Relaxed structures: CaAl2O4

In CaAl2O4, a fraction x of the Ca atoms was replaced by Ba. Every composition used one cell of 14 atoms with 2 of these sites, and the atoms and the lattice relaxed.

BaCaAl4O8 (Pm), relaxed in PBEsol (VASP):
{"group": "Pm", "cell": {"a": 5.65, "b": 3.827, "c": 7.429, "beta": 101.18}, "sites": [["Al", "1a", 0.155, 0, 0.1035], ["Al", "1a", 0.6529, 0, 0.1227], ["Al", "1b", 0.3481, 0.5, 0.8778], ["Al", "1b", 0.8452, 0.5, 0.8945], ["Ba", "1b", 0.2294, 0.5, 0.4306], ["Ca", "1a", 0.7707, 0, 0.5879], ["O", "1a", 0.3581, 0, 0.9287], ["O", "1a", 0.4486, 0, 0.2901], ["O", "1a", 0.8575, 0, 0.9274], ["O", "1a", 0.9469, 0, 0.2852], ["O", "1b", 0.0368, 0.5, 0.712], ["O", "1b", 0.1435, 0.5, 0.065], ["O", "1b", 0.5675, 0.5, 0.7094], ["O", "1b", 0.6398, 0.5, 0.0653]]}

BaCaAl4O8 (Pm), relaxed in r2SCAN (VASP):
{"group": "Pm", "cell": {"a": 5.645, "b": 3.818, "c": 7.468, "beta": 101.12}, "sites": [["Al", "1a", 0.1546, 0, 0.1022], ["Al", "1a", 0.6526, 0, 0.1215], ["Al", "1b", 0.3484, 0.5, 0.8792], ["Al", "1b", 0.8456, 0.5, 0.8955], ["Ba", "1b", 0.2295, 0.5, 0.4309], ["Ca", "1a", 0.7711, 0, 0.5892], ["O", "1a", 0.3581, 0, 0.9294], ["O", "1a", 0.4478, 0, 0.2865], ["O", "1a", 0.8579, 0, 0.9282], ["O", "1a", 0.9458, 0, 0.282], ["O", "1b", 0.038, 0.5, 0.7148], ["O", "1b", 0.143, 0.5, 0.064], ["O", "1b", 0.5677, 0.5, 0.7123], ["O", "1b", 0.6398, 0.5, 0.0642]]}

BaAl2O4 (P21/m), relaxed in HSE06 (VASP):
{"group": "P2_1/m", "cell": {"a": 5.649, "b": 3.904, "c": 7.713, "beta": 100.71}, "sites": [["Al", "2e", 0.1532, 0.25, 0.0983], ["Al", "2e", 0.3492, 0.75, 0.8848], ["Ba", "2e", 0.2286, 0.75, 0.4202], ["O", "2e", 0.0507, 0.75, 0.7276], ["O", "2e", 0.1419, 0.75, 0.0644], ["O", "2e", 0.3602, 0.25, 0.9352], ["O", "2e", 0.4379, 0.25, 0.2752]]}

BaAl2O4 (P21/m), relaxed in PBEsol (VASP):
{"group": "P2_1/m", "cell": {"a": 5.669, "b": 3.895, "c": 7.692, "beta": 100.75}, "sites": [["Al", "2e", 0.1534, 0.25, 0.0995], ["Al", "2e", 0.349, 0.75, 0.8836], ["Ba", "2e", 0.2291, 0.75, 0.4225], ["O", "2e", 0.0499, 0.75, 0.7254], ["O", "2e", 0.1423, 0.75, 0.0653], ["O", "2e", 0.3601, 0.25, 0.9342], ["O", "2e", 0.438, 0.25, 0.2776]]}

BaAl2O4 (P21/m), relaxed in r2SCAN (VASP):
{"group": "P2_1/m", "cell": {"a": 5.662, "b": 3.889, "c": 7.742, "beta": 100.68}, "sites": [["Al", "2e", 0.1531, 0.25, 0.0982], ["Al", "2e", 0.3492, 0.75, 0.885], ["Ba", "2e", 0.2291, 0.75, 0.4221], ["O", "2e", 0.051, 0.75, 0.7286], ["O", "2e", 0.1419, 0.75, 0.0644], ["O", "2e", 0.3602, 0.25, 0.9351], ["O", "2e", 0.4376, 0.25, 0.2741]]}
